Crystal record: TaCuSi (P63/mmc)

This crystal was built from HfCuSn (P63/mmc) by replacing Sn by Si, then replacing Hf by Ta.

Structure relaxed by r2SCAN in our DFT code. Relaxed separately: the hybrid HSE06 (our DFT code), PBEsol (our DFT code) and the machine-learned potential SevenNet-0.

Computing times, on virtual CPUs of a shared Intel Xeon server
Method | k-points | One run
r2SCAN (our DFT code) | 11×11×6 | 69 s on 1 CPU
r2SCAN (VASP) | 11×11×6 | not given
PBEsol (our DFT code) | 11×11×6 | 84 s on 1 CPU
r2SCAN (our DFT code, second run) | 11×11×6 | 53 s on 1 CPU
OFR2 (VASP) | 11×11×6 | not given
HSE06 (our DFT code) | 9×9×5 | 73 s on 4 CPUs
HSE12s (our DFT code) | 9×9×5 | 71 s on 4 CPUs
SevenNet-0 | n/a | under 1 s on 1 CPU
One run is the wall time to compute the 6-atom cell from scratch, at fixed geometry with those k-points, plus any analysis of its bands, orbitals and charges, which differs between methods.

A machine-learned potential finds that this structure, once disturbed, distorts and gains at least 178 meV per atom. HSE06 tends to make a metal's bands too wide and its moments too large, so a GGA is often nearer to measurement. The density of states is a broadened average over interpolated bands, and can be 20% or more from the value at the Fermi level itself.

The crystal is hexagonal, P63/mmc (No. 194), with a = 3.821 Å, c = 6.686 Å. Its sites are Cu 2c (1/3, 2/3, 1/4); Si 2d (2/3, 1/3, 1/4); Ta 2a (0, 0, 0).

Property | Method and value
Formation energy (eV/atom) | r2SCAN gives −0.239, HSE06 gives −0.237, PBEsol gives −0.278, SevenNet-0 gives −0.221
Volume per atom (Å³) | r2SCAN gives 14.09, HSE06 gives 14.12, PBEsol gives 13.95, SevenNet-0 gives 14.00
Bulk modulus (GPa) | r2SCAN gives 202, HSE06 gives 201, PBEsol gives 203, SevenNet-0 gives 207
Density of states at E_F (states/eV per atom) | r2SCAN gives 0.28, HSE06 gives 0.22, PBEsol gives 0.31
Shear modulus (GPa) | r2SCAN gives 103, HSE06 gives 102, PBEsol gives 100, SevenNet-0 gives 55
Debye temperature from elasticity (K) | r2SCAN gives 426, HSE06 gives 425, PBEsol gives 420, SevenNet-0 gives 314

It has no band gap in r2SCAN, and the states at the Fermi level are mainly Ta d. It has none in HSE06 or HSE12s either.

At 0 K, PBEsol finds no imaginary vibration at the zone centre, though SevenNet-0 finds it unstable, with imaginary vibration at the zone centre (down to 40i cm⁻¹).